Relaxed structures: YScGaN3

Biaxial strain was applied to YScGaN3 in the (0001) plane. Positive strain is tensile. The atoms and the rest of the lattice relaxed, so that the only stress is the imposed one.

YScGaN3 (P3m1), -1.2% biaxial strain in the (0001) plane, relaxed in PBEsol (VASP):
{"group": "P3m1", "cell": {"a": 3.194, "c": 7.739}, "sites": [["Ga", "1b", "1/3", "2/3", 0.0051], ["N", "1a", 0, 0, 0.8576], ["N", "1b", "1/3", "2/3", 0.4872], ["N", "1c", "2/3", "1/3", 0.1593], ["Sc", "1a", 0, 0, 0.3178], ["Y", "1c", "2/3", "1/3", 0.673]]}

YScGaN3 (P3m1), -2.4% biaxial strain in the (0001) plane, relaxed in PBEsol (VASP):
{"group": "P3m1", "cell": {"a": 3.155, "c": 7.788}, "sites": [["Ga", "1b", "1/3", "2/3", 0.0053], ["N", "1a", 0, 0, 0.858], ["N", "1b", "1/3", "2/3", 0.4868], ["N", "1c", "2/3", "1/3", 0.1587], ["Sc", "1a", 0, 0, 0.3181], ["Y", "1c", "2/3", "1/3", 0.673]]}

YScGaN3 (P3m1), -3.6% biaxial strain in the (0001) plane, relaxed in PBEsol (VASP):
{"group": "P3m1", "cell": {"a": 3.116, "c": 7.837}, "sites": [["Ga", "1b", "1/3", "2/3", 0.0055], ["N", "1a", 0, 0, 0.8584], ["N", "1b", "1/3", "2/3", 0.4864], ["N", "1c", "2/3", "1/3", 0.1583], ["Sc", "1a", 0, 0, 0.3183], ["Y", "1c", "2/3", "1/3", 0.6731]]}

YScGaN3 (P3m1), -3.6% biaxial strain in the (0001) plane, other dimensions held, relaxed in PBEsol (VASP):
{"group": "P3m1", "cell": {"a": 3.116, "c": 7.69}, "sites": [["Ga", "1b", "1/3", "2/3", 0.0057], ["N", "1a", 0, 0, 0.8588], ["N", "1b", "1/3", "2/3", 0.4861], ["N", "1c", "2/3", "1/3", 0.1581], ["Sc", "1a", 0, 0, 0.3178], ["Y", "1c", "2/3", "1/3", 0.6734]]}
